Relaxed structures: Ga2AlPAs2

Biaxial strain was applied to Ga2AlPAs2 in the (001) plane. Positive strain is tensile. Indices refer to the conventional cell of the ordered crystal (Pm). On the hexagonal axes of the simpler crystal in which Al and Ga aren't told apart, (001) is of the type {0001}. The atoms and the rest of the lattice relaxed, so that the only stress is the imposed one.

Ga2AlPAs2 (Pm), -2% biaxial strain in the (001) plane, relaxed in PBEsol (VASP):
{"group": "Pm", "cell": {"a": 6.713, "b": 3.88, "c": 9.788, "beta": 90.05}, "sites": [["Al", "1b", 0.1667, 0.5, 0.3388], ["Al", "1b", 0.5003, 0.5, 0.9981], ["As", "1a", 0.6665, 0, 0.0889], ["As", "1a", 0.9998, 0, 0.7484], ["As", "1b", 0.1666, 0.5, 0.0882], ["As", "1b", 0.5, 0.5, 0.7482], ["Ga", "1a", 0.3333, 0, 0.6581], ["Ga", "1a", 0.6671, 0, 0.3393], ["Ga", "1a", 0.9997, 0, 0.9981], ["Ga", "1b", 0.8332, 0.5, 0.6584], ["P", "1a", 0.3337, 0, 0.4175], ["P", "1b", 0.8332, 0.5, 0.418]]}

Ga2AlPAs2 (Pm), -1% biaxial strain in the (001) plane, relaxed in PBEsol (VASP):
{"group": "Pm", "cell": {"a": 6.781, "b": 3.92, "c": 9.738, "beta": 90.06}, "sites": [["Al", "1b", 0.1667, 0.5, 0.3396], ["Al", "1b", 0.5002, 0.5, 0.999], ["As", "1a", 0.6666, 0, 0.0879], ["As", "1a", 0.9998, 0, 0.7476], ["As", "1b", 0.1665, 0.5, 0.0875], ["As", "1b", 0.5, 0.5, 0.7476], ["Ga", "1a", 0.3334, 0, 0.6589], ["Ga", "1a", 0.6671, 0, 0.3398], ["Ga", "1a", 0.9998, 0, 0.9989], ["Ga", "1b", 0.8331, 0.5, 0.6592], ["P", "1a", 0.3337, 0, 0.4167], ["P", "1b", 0.8331, 0.5, 0.4173]]}

Ga2AlPAs2 (Pm), +1% biaxial strain in the (001) plane, relaxed in PBEsol (VASP):
{"group": "Pm", "cell": {"a": 6.918, "b": 3.999, "c": 9.643, "beta": 90.06}, "sites": [["Al", "1b", 0.1667, 0.5, 0.3411], ["Al", "1b", 0.5, 0.5, 0.0008], ["As", "1a", 0.6669, 0, 0.0859], ["As", "1a", 0.9998, 0, 0.7462], ["As", "1b", 0.1664, 0.5, 0.0861], ["As", "1b", 0.4999, 0.5, 0.7464], ["Ga", "1a", 0.0001, 0, 0.0003], ["Ga", "1a", 0.3335, 0, 0.6604], ["Ga", "1a", 0.667, 0, 0.3406], ["Ga", "1b", 0.8329, 0.5, 0.6607], ["P", "1a", 0.3336, 0, 0.4153], ["P", "1b", 0.8331, 0.5, 0.4161]]}

Ga2AlPAs2 (Pm), +2% biaxial strain in the (001) plane, relaxed in PBEsol (VASP):
{"group": "Pm", "cell": {"a": 6.987, "b": 4.039, "c": 9.598, "beta": 90.07}, "sites": [["Al", "1b", 0.1666, 0.5, 0.3417], ["Al", "1b", 0.5, 0.5, 0.0016], ["As", "1a", 0.6669, 0, 0.085], ["As", "1a", 0.9998, 0, 0.7456], ["As", "1b", 0.1664, 0.5, 0.0854], ["As", "1b", 0.5, 0.5, 0.7459], ["Ga", "1a", 0.0002, 0, 0.001], ["Ga", "1a", 0.3336, 0, 0.6611], ["Ga", "1a", 0.667, 0, 0.341], ["Ga", "1b", 0.8329, 0.5, 0.6615], ["P", "1a", 0.3336, 0, 0.4147], ["P", "1b", 0.8331, 0.5, 0.4155]]}

Ga2AlPAs2 (Pm), +2% biaxial strain in the (001) plane, other dimensions held, relaxed in PBEsol (VASP):
{"group": "Pm", "cell": {"a": 6.987, "b": 4.039, "c": 9.695, "beta": 90.05}, "sites": [["Al", "1b", 0.1667, 0.5, 0.3412], ["Al", "1b", 0.5, 0.5, 0.001], ["As", "1a", 0.6668, 0, 0.0855], ["As", "1a", 0.9998, 0, 0.746], ["As", "1b", 0.1665, 0.5, 0.0859], ["As", "1b", 0.5, 0.5, 0.7463], ["Ga", "1a", 0.0001, 0, 0.0005], ["Ga", "1a", 0.3336, 0, 0.6607], ["Ga", "1a", 0.667, 0, 0.3406], ["Ga", "1b", 0.8329, 0.5, 0.6609], ["P", "1a", 0.3335, 0, 0.4154], ["P", "1b", 0.8332, 0.5, 0.4161]]}
